Relaxed structures: PtNiAl2

The outermost plane of Al on both faces of a (110) film of PtNiAl2 was replaced by Ti, Fe or Ga. The film has 16 atoms in its cell. They relaxed, at the in-plane lattice that an earlier step gave it.

A (110) film of PtNiAl2, about 8 Å thick, relaxed in PBEsol:
16
Lattice="4.2014 0 0 0 5.9416 0 0 0 19.3021" pbc="T T F"
Al 0 1.497 6.432
Al 0 4.445 6.432
Pt 2.101 0 6.573
Ni 2.101 2.971 6.684
Al 2.101 1.468 8.575
Pt 0 2.971 8.644
Al 2.101 4.473 8.575
Ni 0 0 8.683
Ni 2.101 2.971 10.619
Pt 2.101 0 10.658
Al 0 1.503 10.727
Al 0 4.439 10.727
Ni 0 0 12.618
Pt 0 2.971 12.729
Al 2.101 1.474 12.87
Al 2.101 4.468 12.87

A (110) film of PtNiAl2, about 8 Å thick, with Ti for the outermost Al, relaxed in PBEsol:
16
Lattice="4.2014 0 0 0 5.9416 0 0 0 19.4384" pbc="T T F"
Ti 0 1.496 6.398
Ti 0 4.445 6.398
Pt 2.101 0 6.669
Ni 2.101 2.971 6.755
Ni 0 0 8.559
Pt 0 2.971 8.579
Al 2.101 1.472 8.713
Al 2.101 4.469 8.713
Al 0 1.498 10.725
Al 0 4.443 10.725
Pt 2.101 0 10.86
Ni 2.101 2.971 10.879
Ni 0 0 12.684
Pt 0 2.971 12.769
Ti 2.101 1.475 13.041
Ti 2.101 4.467 13.041

A (110) film of PtNiAl2, about 8 Å thick, with Fe for the outermost Al, spin-polarized, relaxed in PBEsol:
16
Lattice="4.2014 0 0 0 5.9416 0 0 0 19.4384" pbc="T T F"
Fe 0 1.507 6.548
Fe 0 4.435 6.548
Pt 2.101 0 6.711
Ni 2.101 2.971 6.768
Ni 0 0 8.648
Al 2.101 1.48 8.679
Pt 0 2.971 8.698
Al 2.101 4.462 8.679
Pt 2.101 0 10.741
Al 0 1.491 10.76
Ni 2.101 2.971 10.791
Al 0 4.451 10.76
Ni 0 0 12.67
Pt 0 2.971 12.727
Fe 2.101 1.464 12.89
Fe 2.101 4.478 12.89

A (110) film of PtNiAl2, about 8 Å thick, with Ga for the outermost Al, relaxed in PBEsol:
16
Lattice="4.2014 0 0 0 5.9416 0 0 0 19.4384" pbc="T T F"
Ga 0 1.521 6.42
Ga 0 4.42 6.42
Pt 2.101 0 6.631
Ni 2.101 2.971 6.72
Al 2.101 1.475 8.633
Al 2.101 4.466 8.633
Ni 0 0 8.749
Pt 0 2.971 8.748
Pt 2.101 0 10.69
Ni 2.101 2.971 10.689
Al 0 1.495 10.805
Al 0 4.446 10.805
Ni 0 0 12.718
Pt 0 2.971 12.807
Ga 2.101 1.45 13.019
Ga 2.101 4.492 13.019
